Relaxed structures: NbWSSe3

Biaxial strain was applied to NbWSSe3 in the (0001) plane. Positive strain is tensile. The atoms and the rest of the lattice relaxed, so that the only stress is the imposed one.

NbWSSe3 (P3m1), -2% biaxial strain in the (0001) plane, relaxed in PBE+D3(BJ) (VASP):
{"group": "P3m1", "cell": {"a": 3.246, "c": 12.613}, "sites": [["Nb", "1b", "1/3", "2/3", 0.2476], ["S", "1b", "1/3", "2/3", 0.8782], ["Se", "1b", "1/3", "2/3", 0.6215], ["Se", "1c", "2/3", "1/3", 0.109], ["Se", "1c", "2/3", "1/3", 0.3865], ["W", "1c", "2/3", "1/3", 0.7573]]}

NbWSSe3 (P3m1), -3% biaxial strain in the (0001) plane, relaxed in PBE+D3(BJ) (VASP):
{"group": "P3m1", "cell": {"a": 3.212, "c": 12.672}, "sites": [["Nb", "1b", "1/3", "2/3", 0.2472], ["S", "1b", "1/3", "2/3", 0.8789], ["Se", "1b", "1/3", "2/3", 0.6214], ["Se", "1c", "2/3", "1/3", 0.1083], ["Se", "1c", "2/3", "1/3", 0.3867], ["W", "1c", "2/3", "1/3", 0.7576]]}

NbWSSe3 (P3m1), -3% biaxial strain in the (0001) plane, other dimensions held, relaxed in PBE+D3(BJ) (VASP):
{"group": "P3m1", "cell": {"a": 3.212, "c": 12.517}, "sites": [["Nb", "1b", "1/3", "2/3", 0.2474], ["S", "1b", "1/3", "2/3", 0.8801], ["Se", "1b", "1/3", "2/3", 0.6198], ["Se", "1c", "2/3", "1/3", 0.107], ["Se", "1c", "2/3", "1/3", 0.3882], ["W", "1c", "2/3", "1/3", 0.7574]]}
